Relaxed structures: SrI2

A uniaxial stress strained SrI2 along [100]. Positive strain is tensile. The atoms and the rest of the lattice relaxed, so that the only stress is the imposed one.

SrI2 (Pnma), -1.5% uniaxial strain along [100], relaxed in PBE (VASP):
{"group": "Pnma", "cell": {"a": 12.385, "b": 5.072, "c": 8.538}, "sites": [["I", "4c", 0.1079, 0.75, 0.8766], ["I", "4c", 0.1245, 0.75, 0.375], ["Sr", "4c", 0.1699, 0.25, 0.1292]]}

SrI2 (Pnma), -0.75% uniaxial strain along [100], relaxed in PBE (VASP):
{"group": "Pnma", "cell": {"a": 12.479, "b": 5.055, "c": 8.525}, "sites": [["I", "4c", 0.1075, 0.75, 0.8755], ["I", "4c", 0.1255, 0.75, 0.3757], ["Sr", "4c", 0.1695, 0.25, 0.1287]]}

SrI2 (Pnma), +0.75% uniaxial strain along [100], relaxed in PBE (VASP):
{"group": "Pnma", "cell": {"a": 12.668, "b": 5.025, "c": 8.504}, "sites": [["I", "4c", 0.1067, 0.75, 0.8735], ["I", "4c", 0.1275, 0.75, 0.3766], ["Sr", "4c", 0.1685, 0.25, 0.1273]]}

SrI2 (Pnma), +1.5% uniaxial strain along [100], relaxed in PBE (VASP):
{"group": "Pnma", "cell": {"a": 12.762, "b": 5.011, "c": 8.496}, "sites": [["I", "4c", 0.1063, 0.75, 0.8725], ["I", "4c", 0.1286, 0.75, 0.377], ["Sr", "4c", 0.168, 0.25, 0.1265]]}

SrI2 (Pnma), +1.5% uniaxial strain along [100], other dimensions held, relaxed in PBE (VASP):
{"group": "Pnma", "cell": {"a": 12.762, "b": 5.039, "c": 8.514}, "sites": [["I", "4c", 0.1063, 0.75, 0.873], ["I", "4c", 0.1295, 0.75, 0.3758], ["Sr", "4c", 0.1677, 0.25, 0.1262]]}
